Relaxed structures: NaSnP

One point defect at a time was put into NaSnP: Sn vacancy; P-on-Sn antisite; Sn interstitial. The perfect cell has 24 atoms. Its lattice was held, and the atoms relaxed.

NaSnP (P63mc), relaxed in rSCAN (VASP):
{"group": "P6_3mc", "cell": {"a": 3.899, "c": 11.678}, "sites": [["Na", "2b", "1/3", "2/3", 0.2233], ["P", "2b", "1/3", "2/3", 0.8866], ["Sn", "2a", 0, 0, 0.4993]]}

A neutral Sn vacancy in NaSnP (P63mc), 24-atom cell, relaxed in LDA (VASP):
{"group": "P3m1", "cell": {"a": 7.671, "c": 11.382}, "sites": [["Na", "1b", "1/3", "2/3", 0.2142], ["Na", "1c", "2/3", "1/3", 0.7525], ["Na", "3d", 0.1624, 0.3248, 0.7276], ["Na", "3d", 0.3369, 0.1684, 0.208], ["P", "1b", "1/3", "2/3", 0.8859], ["P", "1c", "2/3", "1/3", 0.3796], ["P", "3d", 0.1657, 0.3313, 0.38], ["P", "3d", 0.3027, 0.1514, 0.9042], ["Sn", "1a", 0, 0, 0.4973], ["Sn", "3d", 0.5005, 0.001, 0.9986], ["Sn", "3d", 0.5005, 0.001, 0.4957]]}

A neutral P-on-Sn antisite in NaSnP (P63mc), 24-atom cell, spin-polarized, relaxed in LDA (VASP):
{"group": "P3m1", "cell": {"a": 7.671, "c": 11.382}, "sites": [["Na", "1b", "1/3", "2/3", 0.226], ["Na", "1c", "2/3", "1/3", 0.7278], ["Na", "3d", 0.1667, 0.3334, 0.7191], ["Na", "3d", 0.3264, 0.1632, 0.2155], ["P", "1a", 0, 0, 0.9857], ["P", "1b", "1/3", "2/3", 0.8838], ["P", "1c", "2/3", "1/3", 0.3805], ["P", "3d", 0.1656, 0.3311, 0.3858], ["P", "3d", 0.3084, 0.1542, 0.8966], ["Sn", "1a", 0, 0, 0.5028], ["Sn", "3d", 0.0074, 0.5037, 0.0057], ["Sn", "3d", 0.5019, 0.0039, 0.4996]]}

A neutral P-on-Sn antisite in NaSnP (P63mc), 24-atom cell, spin-polarized, relaxed in rSCAN (VASP):
{"group": "P3m1", "cell": {"a": 7.798, "c": 11.678}, "sites": [["Na", "1b", "1/3", "2/3", 0.2265], ["Na", "1c", "2/3", "1/3", 0.7318], ["Na", "3d", 0.1671, 0.3342, 0.723], ["Na", "3d", 0.3262, 0.1631, 0.2166], ["P", "1a", 0, 0, 0.9795], ["P", "1b", "1/3", "2/3", 0.8867], ["P", "1c", "2/3", "1/3", 0.3817], ["P", "3d", 0.1657, 0.3313, 0.3856], ["P", "3d", 0.3099, 0.1549, 0.8967], ["Sn", "1a", 0, 0, 0.4995], ["Sn", "3d", 0.0054, 0.5027, 0.0039], ["Sn", "3d", 0.5015, 0.0029, 0.4968]]}

A neutral Sn interstitial in NaSnP (P63mc), 24-atom cell, relaxed in LDA (VASP):
25
Lattice="3.8354 -6.6431 0 -7.6707 0 0 0 0 -11.382" pbc="T T T"
P 2.013 -5.456 -10.348
P -3.857 -2.337 -10.348
P -1.758 -5.628 -10.153
P -0.025 -2.2 -10.235
Na -3.098 -0.425 -8.623
Na -3.704 -4.505 -8.302
Na 0.252 -4.381 -8.285
Na -5.669 -1.35 -8.285
Sn -0.84 -1.729 -7.697
Sn -5.617 -3.4 -5.772
Sn -3.769 -0.038 -5.735
Sn -3.661 -6.578 -5.641
Sn -1.886 -3.505 -5.641
P -1.809 -1.17 -4.515
P 0.139 -4.478 -4.42
P -5.641 -1.203 -4.42
P -3.799 -4.45 -4.191
Na -1.789 -5.61 -2.61
Na 1.956 -5.644 -2.577
Na -3.723 -2.193 -2.577
Na 0.054 -2.246 -2.643
Sn 1.857 -3.287 -0.295
Sn -3.712 -6.632 -0.154
Sn -1.865 -3.434 -0.154
Sn -3.745 -0.052 -0.226
